Trigonal Zr2Ge3SiN8 from first principles

Zr2Ge3SiN8 was derived from Sn2Ge3SiN8 (R3m; itself made from Ge3N4 by substitution) by replacing Sn by Zr.

We optimised the atoms and lattice with plane-wave PBE, keeping the symmetry. We then ran the hybrid HSE06 on the result. For comparison we relaxed it with the machine-learned potential SevenNet-l3i5+D3(BJ).

Computing times, on virtual CPUs of a shared Intel Xeon (Granite Rapids) server
Method | k-points | One run
PBE | 5×5×5 | 58 s on 1 CPU
HSE06 | 3×3×3 | 86 s on 1 CPU
SevenNet-l3i5+D3(BJ) | n/a | under 1 s on 1 CPU
One run is the wall time to compute the 14-atom cell from scratch, at fixed geometry with those k-points, plus any analysis of its bands, orbitals and charges, which differs between methods.

A machine-learned potential finds that this structure, once disturbed, distorts and gains at least 5 meV per atom.

data_Zr2Ge3SiN8
_symmetry_space_group_name_H-M 'R3m'
_symmetry_Int_Tables_number 160
_cell_length_a 5.998
_cell_length_b 5.998
_cell_length_c 15.835
_cell_angle_alpha 90
_cell_angle_beta 90
_cell_angle_gamma 120
loop_
_atom_site_label
_atom_site_fract_x
_atom_site_fract_y
_atom_site_fract_z
N1 0 0 0.0949
N2 0.5094 0.0187 0.1152
N3 0.3256 0.1628 0.2892
N4 0 0 0.645
Si1 0 0 0.2778
Ge1 0.3411 0.1705 0.0446
Zr1 0 0 0.8793
Zr2 0 0 0.5058

Si has 3 N at 1.70 Å; Ge has 6 N at 1.94 to 2.26 Å.

At 0 K, PBE finds it unstable, with imaginary vibration at the zone centre (down to 53i cm⁻¹).

Property | Method and value
Band gap (eV) | PBE gives 1.68, HSE06 gives 2.73
Formation energy (eV/atom) | PBE gives −0.404, SevenNet-l3i5+D3(BJ) gives −0.592
Volume per atom (Å³) | PBE gives 11.75, SevenNet-l3i5+D3(BJ) gives 11.54
Mean static permittivity | PBE gives 36.0
Bulk modulus (GPa) | PBE gives 154
Harmonic-mean electron mass (m_e) | PBE gives 0.237
Harmonic-mean hole mass (m_e) | PBE gives 0.81
Long-wavelength refractive index | PBE gives 2.89

In PBE the gap is direct; the valence edge is mainly N p.